Relaxed structures: Zr4CN3

Biaxial strain was applied to Zr4CN3 in the (10-10) plane. Positive strain is tensile. Indices refer to the conventional cell of the ordered crystal (R-3m). On the cubic axes of the simpler crystal in which C and N aren't told apart, (10-10) is of the type {211}. The atoms and the rest of the lattice relaxed, so that the only stress is the imposed one.

Zr4CN3 (R-3m), -0.75% biaxial strain in the (10-10) plane, relaxed in PBEsol (Quantum ESPRESSO):
{"group": "C2/m", "cell": {"a": 5.645, "b": 3.218, "c": 10.668, "beta": 100.31}, "sites": [["C", "2a", 0, 0, 0], ["N", "2d", 0, 0.5, 0.5], ["N", "4i", 0.2484, 0, 0.746], ["Zr", "4i", 0.1252, 0.5, 0.875], ["Zr", "4i", 0.1258, 0, 0.3772]]}

Zr4CN3 (R-3m), +0.75% biaxial strain in the (10-10) plane, relaxed in PBEsol (Quantum ESPRESSO):
{"group": "C2/m", "cell": {"a": 5.588, "b": 3.266, "c": 10.811, "beta": 99.79}, "sites": [["C", "2a", 0, 0, 0], ["N", "2d", 0, 0.5, 0.5], ["N", "4i", 0.2489, 0, 0.7459], ["Zr", "4i", 0.125, 0.5, 0.8755], ["Zr", "4i", 0.1256, 0, 0.3773]]}

Zr4CN3 (R-3m), +1.5% biaxial strain in the (10-10) plane, relaxed in PBEsol (Quantum ESPRESSO):
{"group": "C2/m", "cell": {"a": 5.562, "b": 3.291, "c": 10.884, "beta": 99.56}, "sites": [["C", "2a", 0, 0, 0], ["N", "2d", 0, 0.5, 0.5], ["N", "4i", 0.249, 0, 0.7459], ["Zr", "4i", 0.1248, 0.5, 0.8757], ["Zr", "4i", 0.1255, 0, 0.3773]]}

Zr4CN3 (R-3m), +1.5% biaxial strain in the (10-10) plane, other dimensions held, relaxed in PBEsol (Quantum ESPRESSO):
{"group": "C2/m", "cell": {"a": 5.616, "b": 3.291, "c": 10.895, "beta": 99.89}, "sites": [["C", "2a", 0, 0, 0], ["N", "2d", 0, 0.5, 0.5], ["N", "4i", 0.2488, 0, 0.7458], ["Zr", "4i", 0.1247, 0.5, 0.8757], ["Zr", "4i", 0.1255, 0, 0.3773]]}
